CoCd2O3 (Cc)

CoCd2O3 was modelled from MgCd2O3 (Cc) by replacing Mg by Co.

Method
r2SCAN: meta-GGA DFT (our DFT code), gave the structure
PBEsol: plane-wave DFT (our DFT code), relaxed for itself
optB86b-vdW: plane-wave DFT (VASP), at the r2SCAN geometry

Computing times, on virtual CPUs of a shared Intel Xeon server
Method | k-points | One run
r2SCAN (our DFT code) | 7×7×6 | 2.6 min on 6 CPUs
r2SCAN (VASP) | 7×7×6 | not given
PBEsol (our DFT code) | 7×7×6 | 4.1 min on 2 CPUs
optB86b-vdW (VASP) | 7×7×6 | not given
r2SCAN (our DFT code, second run) | 7×7×6 | 4.9 min on 6 CPUs
HSE12 (our DFT code) | 4×4×3 | 3.5 min on 4 CPUs
HSE06 (our DFT code) | 7×7×6 | 5.5 min on 16 CPUs
One run is the wall time to compute the 12-atom cell from scratch, at fixed geometry with those k-points, plus any analysis of its bands, orbitals and charges, which differs between methods.

r2SCAN often misses the gap of magnetic compounds like this one. The density of states is a broadened average over interpolated bands, and can be 20% or more from the value at the Fermi level itself. Bulk CoCd2O3 was computed with parallel spins. At its relaxed geometry under PBEsol, the lower of two antiparallel starts ends about 45 meV per magnetic atom lower, so the moment, gap and stability given are not the ground state's.

Properties
Property | Method and value
Formation energy (eV/atom) | r2SCAN gives −1.127, PBEsol gives −0.848
Spin moment per atom (μB) | r2SCAN gives 0.51, PBEsol gives 0.52, optB86b-vdW gives 0.51
Volume per atom (Å³) | r2SCAN gives 14.57, PBEsol gives 14.30
Density of states within 0.4 eV of E_F (states/eV per atom) | r2SCAN gives 0.37, PBEsol gives 0.46, optB86b-vdW gives 0.45

It has no band gap in r2SCAN, and the states at the Fermi level are mainly Co d.

Structure
The crystal is monoclinic (Cc). Its primitive cell in POSCAR format:
CoCd2O3
1.0
2.9936 -5.2041 -0.0095
2.9936 5.2041 -0.0095
-1.9186 0 5.6173
O Co Cd
6 2 4
Direct
0.0415 0.1743 0.3486
0.1743 0.0415 0.8486
0.8838 0.3505 0.8903
0.3505 0.8838 0.3903
0.7395 0.5675 0.3906
0.5675 0.7395 0.8906
0.9189 0.0762 0.9969
0.0762 0.9189 0.4969
0.7602 0.2438 0.4991
0.2438 0.7602 0.9991
0.4128 0.5813 0.499
0.5813 0.4128 0.999